Relaxed structures: InGa3As3Sb

In InGa3As3Sb, every As atom was replaced by N or P. Each began in the structure of InGa3As3Sb, and the atoms and the lattice relaxed within its symmetry.

InGa3As3Sb (P3m1), relaxed in r2SCAN+SOC (our DFT code):
{"group": "P3m1", "cell": {"a": 4.158, "c": 13.739}, "sites": [["As", "1b", "1/3", "2/3", 0.697], ["As", "1c", "2/3", "1/3", 0.4327], ["As", "1c", "2/3", "1/3", 0.9335], ["Ga", "1b", "1/3", "2/3", 0.9893], ["Ga", "1c", "2/3", "1/3", 0.2547], ["Ga", "1c", "2/3", "1/3", 0.7531], ["In", "1b", "1/3", "2/3", 0.5044], ["Sb", "1b", "1/3", "2/3", 0.1832]]}

InGa3As3Sb (P3m1), relaxed in MS1 (VASP):
{"group": "P3m1", "cell": {"a": 4.175, "c": 13.773}, "sites": [["As", "1b", "1/3", "2/3", 0.6966], ["As", "1c", "2/3", "1/3", 0.4325], ["As", "1c", "2/3", "1/3", 0.934], ["Ga", "1b", "1/3", "2/3", 0.99], ["Ga", "1c", "2/3", "1/3", 0.2542], ["Ga", "1c", "2/3", "1/3", 0.7538], ["In", "1b", "1/3", "2/3", 0.5034], ["Sb", "1b", "1/3", "2/3", 0.1835]]}

InGa3As3Sb (P3m1), relaxed in PBE0 (our DFT code):
{"group": "P3m1", "cell": {"a": 4.159, "c": 13.716}, "sites": [["As", "1b", "1/3", "2/3", 0.6965], ["As", "1c", "2/3", "1/3", 0.433], ["As", "1c", "2/3", "1/3", 0.9336], ["Ga", "1b", "1/3", "2/3", 0.9905], ["Ga", "1c", "2/3", "1/3", 0.254], ["Ga", "1c", "2/3", "1/3", 0.753], ["In", "1b", "1/3", "2/3", 0.5035], ["Sb", "1b", "1/3", "2/3", 0.1839]]}

InGa3As3Sb (P3m1), relaxed in HSE06 (our DFT code):
{"group": "P3m1", "cell": {"a": 4.166, "c": 13.742}, "sites": [["As", "1b", "1/3", "2/3", 0.6966], ["As", "1c", "2/3", "1/3", 0.4331], ["As", "1c", "2/3", "1/3", 0.9335], ["Ga", "1b", "1/3", "2/3", 0.9899], ["Ga", "1c", "2/3", "1/3", 0.2544], ["Ga", "1c", "2/3", "1/3", 0.753], ["In", "1b", "1/3", "2/3", 0.5039], ["Sb", "1b", "1/3", "2/3", 0.1836]]}

InGa3N3Sb (P3m1), unstable to distortion according to a learned potential, relaxed in r2SCAN (our DFT code):
{"group": "P3m1", "cell": {"a": 3.267, "c": 14.613}, "sites": [["Ga", "1b", "1/3", "2/3", 0.9209], ["Ga", "1c", "2/3", "1/3", 0.358], ["Ga", "1c", "2/3", "1/3", 0.7435], ["In", "1b", "1/3", "2/3", 0.5524], ["N", "1b", "1/3", "2/3", 0.7007], ["N", "1c", "2/3", "1/3", 0.4911], ["N", "1c", "2/3", "1/3", 0.8761], ["Sb", "1b", "1/3", "2/3", 0.1053]]}

InGa3N3Sb (P3m1), unstable to distortion according to a learned potential, relaxed in PBEsol (our DFT code):
{"group": "P3m1", "cell": {"a": 3.259, "c": 14.093}, "sites": [["Ga", "1b", "1/3", "2/3", 0.9282], ["Ga", "1c", "2/3", "1/3", 0.3442], ["Ga", "1c", "2/3", "1/3", 0.7441], ["In", "1b", "1/3", "2/3", 0.5465], ["N", "1b", "1/3", "2/3", 0.7001], ["N", "1c", "2/3", "1/3", 0.4829], ["N", "1c", "2/3", "1/3", 0.882], ["Sb", "1b", "1/3", "2/3", 0.1201]]}

InGa3N3Sb (P3m1), unstable to distortion according to a learned potential, relaxed in r2SCAN+SOC (our DFT code):
{"group": "P3m1", "cell": {"a": 3.267, "c": 14.602}, "sites": [["Ga", "1b", "1/3", "2/3", 0.921], ["Ga", "1c", "2/3", "1/3", 0.3577], ["Ga", "1c", "2/3", "1/3", 0.7435], ["In", "1b", "1/3", "2/3", 0.5523], ["N", "1b", "1/3", "2/3", 0.7007], ["N", "1c", "2/3", "1/3", 0.4911], ["N", "1c", "2/3", "1/3", 0.8762], ["Sb", "1b", "1/3", "2/3", 0.1055]]}

InGa3N3Sb (P3m1), unstable to distortion according to a learned potential, relaxed in HSE06 (our DFT code):
{"group": "P3m1", "cell": {"a": 3.264, "c": 14.27}, "sites": [["Ga", "1b", "1/3", "2/3", 0.9251], ["Ga", "1c", "2/3", "1/3", 0.3497], ["Ga", "1c", "2/3", "1/3", 0.7437], ["In", "1b", "1/3", "2/3", 0.5486], ["N", "1b", "1/3", "2/3", 0.6998], ["N", "1c", "2/3", "1/3", 0.4868], ["N", "1c", "2/3", "1/3", 0.8796], ["Sb", "1b", "1/3", "2/3", 0.1146]]}

InGa3P3Sb (P3m1), relaxed in r2SCAN+SOC (our DFT code):
{"group": "P3m1", "cell": {"a": 4.045, "c": 13.366}, "sites": [["Ga", "1b", "1/3", "2/3", 0.9834], ["Ga", "1c", "2/3", "1/3", 0.2606], ["Ga", "1c", "2/3", "1/3", 0.7519], ["In", "1b", "1/3", "2/3", 0.5061], ["P", "1b", "1/3", "2/3", 0.6976], ["P", "1c", "2/3", "1/3", 0.4361], ["P", "1c", "2/3", "1/3", 0.9303], ["Sb", "1b", "1/3", "2/3", 0.182]]}

InGa3P3Sb (P3m1), relaxed in MS1 (VASP):
{"group": "P3m1", "cell": {"a": 4.061, "c": 13.395}, "sites": [["Ga", "1b", "1/3", "2/3", 0.984], ["Ga", "1c", "2/3", "1/3", 0.2591], ["Ga", "1c", "2/3", "1/3", 0.7513], ["In", "1b", "1/3", "2/3", 0.5067], ["P", "1b", "1/3", "2/3", 0.6982], ["P", "1c", "2/3", "1/3", 0.436], ["P", "1c", "2/3", "1/3", 0.9302], ["Sb", "1b", "1/3", "2/3", 0.1825]]}

InGa3P3Sb (P3m1), relaxed in PBE0 (our DFT code):
{"group": "P3m1", "cell": {"a": 4.044, "c": 13.373}, "sites": [["Ga", "1b", "1/3", "2/3", 0.985], ["Ga", "1c", "2/3", "1/3", 0.2601], ["Ga", "1c", "2/3", "1/3", 0.7517], ["In", "1b", "1/3", "2/3", 0.5053], ["P", "1b", "1/3", "2/3", 0.6967], ["P", "1c", "2/3", "1/3", 0.4363], ["P", "1c", "2/3", "1/3", 0.9301], ["Sb", "1b", "1/3", "2/3", 0.1828]]}

InGa3P3Sb (P3m1), held on the lattice of InGa3As3Sb, relaxed in r2SCAN (our DFT code):
{"group": "P3m1", "cell": {"a": 4.158, "c": 13.743}, "sites": [["Ga", "1b", "1/3", "2/3", 0.9843], ["Ga", "1c", "2/3", "1/3", 0.2608], ["Ga", "1c", "2/3", "1/3", 0.7519], ["In", "1b", "1/3", "2/3", 0.5048], ["P", "1b", "1/3", "2/3", 0.6964], ["P", "1c", "2/3", "1/3", 0.4361], ["P", "1c", "2/3", "1/3", 0.9297], ["Sb", "1b", "1/3", "2/3", 0.184]]}

InGa3P3Sb (P3m1), held on the lattice of InGa3As3Sb, relaxed in r2SCAN+SOC (our DFT code):
{"group": "P3m1", "cell": {"a": 4.158, "c": 13.739}, "sites": [["Ga", "1b", "1/3", "2/3", 0.9841], ["Ga", "1c", "2/3", "1/3", 0.2609], ["Ga", "1c", "2/3", "1/3", 0.7518], ["In", "1b", "1/3", "2/3", 0.5049], ["P", "1b", "1/3", "2/3", 0.6964], ["P", "1c", "2/3", "1/3", 0.4363], ["P", "1c", "2/3", "1/3", 0.9297], ["Sb", "1b", "1/3", "2/3", 0.1839]]}

InGa3P3Sb (P3m1), held on the lattice of InGa3As3Sb, relaxed in HSE06 (our DFT code):
{"group": "P3m1", "cell": {"a": 4.166, "c": 13.742}, "sites": [["Ga", "1b", "1/3", "2/3", 0.9848], ["Ga", "1c", "2/3", "1/3", 0.2605], ["Ga", "1c", "2/3", "1/3", 0.7517], ["In", "1b", "1/3", "2/3", 0.5044], ["P", "1b", "1/3", "2/3", 0.696], ["P", "1c", "2/3", "1/3", 0.4366], ["P", "1c", "2/3", "1/3", 0.9297], ["Sb", "1b", "1/3", "2/3", 0.1843]]}
